Orthorhombic Ti2VMo9 from first principles

Ti2VMo9 was modelled from VMo3 (Fm-3m) by replacing 66.7% of the V by Ti in an ordered pattern.

Method
The geometry is from r2SCAN (500 eV cutoff) under symmetry constraints. Values from the hybrid HSE06, PBEsol and the machine-learned potential PET-MAD-S 1.6 follow a separate relaxation.

Computing times, on virtual CPUs of a shared AMD EPYC server
Method | k-points | One run
r2SCAN | 7×7×7 | 2.3 min on 1 CPU
PBEsol | 7×7×7 | 66 s on 1 CPU
r2SCAN (second run) | 7×7×7 | 90 s on 1 CPU
HSE06 | 7×7×7 | 61 s on 12 CPUs
PET-MAD-S 1.6 | n/a | under 1 s on 1 CPU
One run is the wall time to compute the 12-atom cell from scratch, at fixed geometry with those k-points, plus any analysis of its bands, orbitals and charges, which differs between methods.

HSE06 tends to make a metal's bands too wide and its moments too large, so a GGA is often nearer to measurement. The density of states is a broadened average over interpolated bands, and can be 20% or more from the value at the Fermi level itself.

Properties
Property | r2SCAN | HSE06 | PBEsol | PET-MAD-S 1.6
Formation energy (eV/atom) | −0.113 | −0.094 | −0.123 | −0.139
Volume per atom (Å³) | 15.36 | 15.14 | 15.04 | 15.47
Bulk modulus (GPa) | n/a | n/a | 245 | 175
Density of states within 0.4 eV of E_F (states/eV per atom) | 0.67 | 0.56 | 0.68 | n/a
Shear modulus (GPa) | n/a | n/a | 90 | 75
Debye temperature from elasticity (K) | n/a | n/a | 421 | 386

It has no band gap in r2SCAN. It has none in HSE06 either.

Stability
At 0 K, r2SCAN finds no imaginary vibration at the zone centre. Its r2SCAN energy of mixing from VMo3 and TiMo3 in the Fm-3m structure is −4 meV/atom.

Structure
data_Ti2VMo9
_symmetry_space_group_name_H-M 'Immm'
_symmetry_Int_Tables_number 71
_cell_length_a 4.432
_cell_length_b 6.265
_cell_length_c 13.279
_cell_angle_alpha 90
_cell_angle_beta 90
_cell_angle_gamma 90
loop_
_atom_site_label
_atom_site_fract_x
_atom_site_fract_y
_atom_site_fract_z
Ti1 0 0 0.1666
V1 0 0 0.5
Mo1 0 0.5 0.1665
Mo2 0.5 0 0
Mo3 0 0.2541 0
Mo4 0 0.2481 0.3351